Relaxed structures: Cs2Na2ZrS3Se

In Cs2Na2ZrS3Se, every Cs atom was replaced by Li, K or Rb. Each began in the structure of Cs2Na2ZrS3Se, and the atoms and the lattice relaxed within its symmetry.

Cs2Na2ZrS3Se (P1), relaxed in r2SCAN:
9
Lattice="6.8876 -0.1207 0.8872 -0.0626 6.812 -0.5198 0.9036 2.8345 7.1485" pbc="T T T"
Cs 0.368 6.01 0.305
S 0.992 2.884 2.101
Se 3.778 6.804 2.057
Zr 2.185 1.56 3.722
Na 2.15 4.942 3.661
Na 5.63 1.692 4.294
S 3.375 3.012 5.217
S 7.389 6.942 5.281
Cs 4.759 5.567 7.123

Li2Na2ZrS3Se (started in P1), relaxed in PBEsol (doubtful: it relaxed to a cell whose proportions differ from the given one's by over 8%):
{"group": "Cm", "cell": {"a": 10.382, "b": 8.461, "c": 7.186, "beta": 133.58}, "sites": [["Li", "2a", 0.2617, 0.5, 0.6518], ["Li", "2a", 0.2666, 0, 0.8197], ["Na", "4b", 0.3545, 0.2561, 0.3017], ["S", "2a", 0.1133, 0.5, 0.1981], ["S", "4b", 0.1864, 0.2788, 0.7913], ["Se", "2a", 0.2249, 0, 0.4174], ["Zr", "2a", 0.051, 0.5, 0.809]]}

K2Na2ZrS3Se (Cm), relaxed in PBEsol:
{"group": "Cm", "cell": {"a": 9.786, "b": 9.63, "c": 8.139, "beta": 125.55}, "sites": [["K", "2a", 0.0198, 0, 0.0872], ["K", "2a", 0.4557, 0, 0.9104], ["Na", "4b", 0.4904, 0.256, 0.5124], ["S", "2a", 0.3365, 0.5, 0.2986], ["S", "4b", 0.3342, 0.2955, 0.7092], ["Se", "2a", 0.4164, 0, 0.2863], ["Zr", "2a", 0.2339, 0.5, 0.5033]]}

Rb2Na2ZrS3Se (P1), relaxed in PBEsol:
9
Lattice="6.7639 -0.1718 1.0775 -0.1269 6.7622 -0.5157 1.1108 2.7927 6.8435" pbc="T T T"
Rb 0.339 5.864 0.336
S 1.114 2.905 1.971
Se 3.79 6.784 1.98
Zr 2.243 1.57 3.61
Na 2.205 4.937 3.586
Na 5.621 1.659 4.299
S 3.376 3.004 5.146
S 7.25 6.851 5.327
Rb 4.889 5.256 6.879

Rb2Na2ZrS3Se (P1), held on the lattice of Cs2Na2ZrS3Se, relaxed in r2SCAN:
9
Lattice="6.8908 -0.1056 0.8437 -0.0544 6.8126 -0.4422 0.8668 2.9169 7.1469" pbc="T T T"
Rb 0.417 6.017 0.304
S 1.018 2.95 2.083
Se 3.776 6.888 2.12
Zr 2.164 1.619 3.737
Na 2.123 5.005 3.688
Na 5.621 1.776 4.251
S 3.343 3.067 5.254
S 7.368 7.027 5.346
Rb 4.674 5.501 7.108

Rb2Na2ZrS3Se (P1), held on the lattice of Cs2Na2ZrS3Se, relaxed in PBEsol:
9
Lattice="6.8298 -0.1505 0.9547 -0.0907 6.7718 -0.568 0.9641 2.7575 7.0541" pbc="T T T"
Rb 0.42 5.954 0.202
S 1.056 2.846 2.027
Se 3.751 6.77 1.977
Na 2.147 4.915 3.61
Zr 2.178 1.54 3.699
Na 5.599 1.648 4.301
S 3.334 2.993 5.21
S 7.291 6.879 5.296
Rb 4.788 5.244 7.083
